Relaxed structures: MgIn2GeN4

In MgIn2GeN4, every Ge atom was replaced by Si or Sn. Each began in the structure of MgIn2GeN4, and the atoms and the lattice relaxed within its symmetry.

MgIn2GeN4 (I-42m), relaxed in PBEsol (VASP):
{"group": "I-42m", "cell": {"a": 4.839, "c": 9.268}, "sites": [["Ge", "2b", 0, 0, 0.5], ["In", "4d", 0, 0.5, 0.25], ["Mg", "2a", 0, 0, 0], ["N", "8i", 0.2299, 0.2299, 0.6111]]}

MgIn2GeN4 (I-42m), relaxed in M06-SX (VASP):
{"group": "I-42m", "cell": {"a": 4.819, "c": 9.224}, "sites": [["Ge", "2b", 0, 0, 0.5], ["In", "4d", 0, 0.5, 0.25], ["Mg", "2a", 0, 0, 0], ["N", "8i", 0.2288, 0.2288, 0.6106]]}

MgIn2GeN4 (I-42m), relaxed in BLYP (SIESTA):
{"group": "I-42m", "cell": {"a": 4.958, "c": 9.616}, "sites": [["Ge", "2b", 0, 0, 0.5], ["In", "4d", 0, 0.5, 0.25], ["Mg", "2a", 0, 0, 0], ["N", "8i", 0.232, 0.232, 0.6112]]}

MgIn2SiN4 (I-42m), relaxed in r2SCAN (VASP):
{"group": "I-42m", "cell": {"a": 4.785, "c": 9.044}, "sites": [["In", "4d", 0, 0.5, 0.25], ["Mg", "2a", 0, 0, 0], ["N", "8i", 0.2188, 0.2188, 0.606], ["Si", "2b", 0, 0, 0.5]]}

MgIn2SiN4 (I-42m), relaxed in PBEsol (VASP):
{"group": "I-42m", "cell": {"a": 4.79, "c": 9.005}, "sites": [["In", "4d", 0, 0.5, 0.25], ["Mg", "2a", 0, 0, 0], ["N", "8i", 0.2194, 0.2194, 0.6064], ["Si", "2b", 0, 0, 0.5]]}

MgIn2SiN4 (I-42m), relaxed in M06-SX (VASP):
{"group": "I-42m", "cell": {"a": 4.772, "c": 8.964}, "sites": [["In", "4d", 0, 0.5, 0.25], ["Mg", "2a", 0, 0, 0], ["N", "8i", 0.2185, 0.2185, 0.6061], ["Si", "2b", 0, 0, 0.5]]}

MgIn2SiN4 (I-42m), relaxed in BLYP (SIESTA):
{"group": "I-42m", "cell": {"a": 4.893, "c": 9.296}, "sites": [["In", "4d", 0, 0.5, 0.25], ["Mg", "2a", 0, 0, 0], ["N", "8i", 0.2192, 0.2192, 0.6056], ["Si", "2b", 0, 0, 0.5]]}

MgIn2SnN4 (I-42m), relaxed in PBEsol (VASP):
{"group": "I-42m", "cell": {"a": 4.917, "c": 9.742}, "sites": [["In", "4d", 0, 0.5, 0.25], ["Mg", "2a", 0, 0, 0], ["N", "8i", 0.2481, 0.2481, 0.619], ["Sn", "2b", 0, 0, 0.5]]}

MgIn2SnN4 (I-42m), relaxed in M06-SX (VASP):
{"group": "I-42m", "cell": {"a": 4.894, "c": 9.719}, "sites": [["In", "4d", 0, 0.5, 0.25], ["Mg", "2a", 0, 0, 0], ["N", "8i", 0.2471, 0.2471, 0.6185], ["Sn", "2b", 0, 0, 0.5]]}

MgIn2SnN4 (I-42m), relaxed in BLYP (SIESTA):
{"group": "I-42m", "cell": {"a": 5.059, "c": 10.051}, "sites": [["In", "4d", 0, 0.5, 0.25], ["Mg", "2a", 0, 0, 0], ["N", "8i", 0.2499, 0.2499, 0.6188], ["Sn", "2b", 0, 0, 0.5]]}

MgIn2SnN4 (I-42m), held on the lattice of MgIn2GeN4, relaxed in r2SCAN (VASP):
{"group": "I-42m", "cell": {"a": 4.838, "c": 9.308}, "sites": [["In", "4d", 0, 0.5, 0.25], ["Mg", "2a", 0, 0, 0], ["N", "8i", 0.2493, 0.2493, 0.1176], ["Sn", "2b", 0, 0, 0.5]]}

MgIn2SnN4 (I-42m), held on the lattice of MgIn2GeN4, relaxed in PBEsol (VASP):
{"group": "I-42m", "cell": {"a": 4.839, "c": 9.268}, "sites": [["In", "4d", 0, 0.5, 0.25], ["Mg", "2a", 0, 0, 0], ["N", "8i", 0.2494, 0.2494, 0.118], ["Sn", "2b", 0, 0, 0.5]]}

MgIn2SnN4 (I-42m), held on the lattice of MgIn2GeN4, relaxed in M06-SX (VASP):
{"group": "I-42m", "cell": {"a": 4.818, "c": 9.225}, "sites": [["In", "4d", 0, 0.5, 0.25], ["Mg", "2a", 0, 0, 0], ["N", "8i", 0.2497, 0.2497, 0.6174], ["Sn", "2b", 0, 0, 0.5]]}

MgIn2SnN4 (I-42m), held on the lattice of MgIn2GeN4, relaxed in HSE06 (VASP):
{"group": "I-42m", "cell": {"a": 4.829, "c": 9.271}, "sites": [["In", "4d", 0, 0.5, 0.25], ["Mg", "2a", 0, 0, 0], ["N", "8i", 0.2494, 0.2494, 0.618], ["Sn", "2b", 0, 0, 0.5]]}

MgIn2SnN4 (I-42m), held on the lattice of MgIn2GeN4, relaxed in BLYP (SIESTA):
{"group": "I-42m", "cell": {"a": 4.958, "c": 9.615}, "sites": [["In", "4d", 0, 0.5, 0.25], ["Mg", "2a", 0, 0, 0], ["N", "8i", 0.2481, 0.2481, 0.118], ["Sn", "2b", 0, 0, 0.5]]}
